Relaxed structures: GeAs2S2Te2

In GeAs2S2Te2, every As atom was replaced by Sc or Bi. Each began in the structure of GeAs2S2Te2, and the atoms and the lattice relaxed within its symmetry.

GeSc2S2Te2 (R3m), held on the lattice of GeAs2S2Te2, relaxed in rev-vdW-DF2 (VASP):
{"group": "R3m", "cell": {"a": 3.881, "c": 38.247}, "sites": [["Ge", "3a", 0, 0, 0.01], ["S", "3a", 0, 0, 0.438], ["S", "3a", 0, 0, 0.7113], ["Sc", "3a", 0, 0, 0.123], ["Sc", "3a", 0, 0, 0.8539], ["Te", "3a", 0, 0, 0.3008], ["Te", "3a", 0, 0, 0.5631]]}
